Relaxed structures: Pb6S2SeTe3

In Pb6S2SeTe3, every Pb atom was replaced by Ge or Sn. Each began in the structure of Pb6S2SeTe3, and the atoms and the lattice relaxed within its symmetry.

Sn6S2SeTe3 (C2/m), held on the lattice of Pb6S2SeTe3, relaxed in r2SCAN:
{"group": "C2/m", "cell": {"a": 7.704, "b": 13.339, "c": 7.692, "beta": 109.5}, "sites": [["S", "4h", 0, 0.1897, 0.5], ["Se", "2d", 0, 0.5, 0.5], ["Sn", "4i", 0.2485, 0.5, 0.2396], ["Sn", "8j", 0.2411, 0.3319, 0.7141], ["Te", "2a", 0, 0, 0], ["Te", "4g", 0, 0.3381, 0]]}

Sn6S2SeTe3 (C2/m), held on the lattice of Pb6S2SeTe3, relaxed in PBEsol:
{"group": "C2/m", "cell": {"a": 7.603, "b": 13.159, "c": 7.592, "beta": 109.48}, "sites": [["S", "4h", 0, 0.1677, 0.5], ["Se", "2d", 0, 0.5, 0.5], ["Sn", "4i", 0.236, 0, 0.7266], ["Sn", "8j", 0.2458, 0.3299, 0.7267], ["Te", "2a", 0, 0, 0], ["Te", "4g", 0, 0.3358, 0]]}
